Relaxed structures: Al3PAs2

In Al3PAs2, one P atom in 5 was replaced by N or S. All runs used one cell of 30 atoms, in which the atoms and the lattice relaxed.

N substituting for P in Al3PAs2 (I-4m2), 1 in 5, relaxed in r2SCAN (VASP):
{"group": "I-4", "cell": {"a": 8.736, "c": 16.575}, "sites": [["Al", "2d", 0, 0.5, 0.75], ["Al", "4f", 0, 0.5, 0.0793], ["Al", "8g", 0.0858, 0.8317, 0.5682], ["Al", "8g", 0.0938, 0.7954, 0.9203], ["Al", "8g", 0.1066, 0.7976, 0.2481], ["As", "4e", 0, 0, 0.1647], ["As", "8g", 0.0933, 0.2953, 0.6616], ["As", "8g", 0.0943, 0.2923, 0.3381], ["N", "2b", 0, 0, 0.5], ["P", "8g", 0.114, 0.3025, 0]]}

N substituting for P in Al3PAs2 (I-4m2), 1 in 5, relaxed in LDA (VASP):
{"group": "I-4", "cell": {"a": 8.688, "c": 16.477}, "sites": [["Al", "2d", 0, 0.5, 0.75], ["Al", "4f", 0, 0.5, 0.079], ["Al", "8g", 0.0856, 0.8327, 0.5678], ["Al", "8g", 0.0931, 0.795, 0.9203], ["Al", "8g", 0.1074, 0.7972, 0.248], ["As", "4e", 0, 0, 0.1649], ["As", "8g", 0.0925, 0.2953, 0.6613], ["As", "8g", 0.0939, 0.2918, 0.3383], ["N", "2b", 0, 0, 0.5], ["P", "8g", 0.1151, 0.3023, 0.9999]]}

S substituting for P in Al3PAs2 (I-4m2), 1 in 5, relaxed in r2SCAN (VASP):
{"group": "I-4", "cell": {"a": 8.836, "c": 16.845}, "sites": [["Al", "2d", 0, 0.5, 0.75], ["Al", "4f", 0, 0.5, 0.0787], ["Al", "8g", 0.0982, 0.7994, 0.9208], ["Al", "8g", 0.1008, 0.8003, 0.2489], ["Al", "8g", 0.1029, 0.795, 0.5817], ["As", "4e", 0, 0, 0.1644], ["As", "8g", 0.0974, 0.2999, 0.3353], ["As", "8g", 0.1007, 0.2993, 0.6647], ["P", "8g", 0.1018, 0.2999, 0.0006], ["S", "2b", 0, 0, 0.5]]}

S substituting for P in Al3PAs2 (I-4m2), 1 in 5, relaxed in LDA (VASP):
{"group": "I-4", "cell": {"a": 8.785, "c": 16.756}, "sites": [["Al", "2d", 0, 0.5, 0.75], ["Al", "4f", 0, 0.5, 0.0786], ["Al", "8g", 0.0978, 0.7992, 0.9208], ["Al", "8g", 0.1012, 0.8001, 0.2487], ["Al", "8g", 0.1025, 0.7958, 0.5815], ["As", "4e", 0, 0, 0.1643], ["As", "8g", 0.0968, 0.2999, 0.3353], ["As", "8g", 0.1009, 0.2993, 0.6647], ["P", "8g", 0.1022, 0.2998, 0.0007], ["S", "2b", 0, 0, 0.5]]}
